Crystal record: SrPbMn4O6 (Cmmm)

The starting structure is that of SrCu2O3 (Cmmm), with half of the Sr replaced by Pb and Cu replaced by Mn in one ordered arrangement.

How was it computed?
PBE: plane-wave DFT (VASP), gave the structure
PBE+U: plane-wave DFT (GPAW; U = 3.9 eV on Mn 3d), at the PBE geometry
r2SCAN+rVV10: meta-GGA DFT (VASP), at the PBE geometry

Computing times, on virtual CPUs of a shared server
Method | k-points | One run
PBE (VASP) | 8×8×4 | not given
PBE+U (GPAW) | 8×8×4 | 9.4 min on 8 CPUs
r2SCAN+rVV10 (VASP) | 8×8×4 | not given
One run is the wall time to compute the 12-atom cell from scratch, at fixed geometry with those k-points, plus any analysis of its bands, orbitals and charges, which differs between methods.

A machine-learned potential finds that this structure, once disturbed, distorts and gains at least 49 meV per atom. The density of states is a broadened average over interpolated bands, and can be 20% or more from the value at the Fermi level itself. PBE often misses the gap of magnetic compounds like this one. The formation energy's elemental references include antiferromagnetic fcc Mn. The spins were started parallel, and another order may lie lower.

What does the calculation predict?
Property | PBE | PBE+U | r2SCAN+rVV10
Formation energy (eV/atom) | −1.538 | n/a | n/a
Spin moment per atom (μB) | 1.27 | 1.45 | 1.34
Volume per atom (Å³) | 14.87 | n/a | n/a
Density of states within 0.4 eV of E_F (states/eV per atom) | 0.36 | n/a | 0.22

It has no band gap in PBE, and the states at the Fermi level are mainly Mn d. The machine-learned potential SevenNet-l3i5 has no result, as it relaxes the parent to another structure.

Where are the atoms?
data_SrPbMn4O6
_symmetry_space_group_name_H-M 'Cmmm'
_symmetry_Int_Tables_number 65
_cell_length_a 4.024
_cell_length_b 11.496
_cell_length_c 7.715
_cell_angle_alpha 90
_cell_angle_beta 90
_cell_angle_gamma 90
loop_
_atom_site_label
_atom_site_fract_x
_atom_site_fract_y
_atom_site_fract_z
O1 0 0.1705 0.2604
O2 0 0.5 0.2025
Mn1 0 0.341 0.2746
Sr1 0 0 0
Pb1 0 0 0.5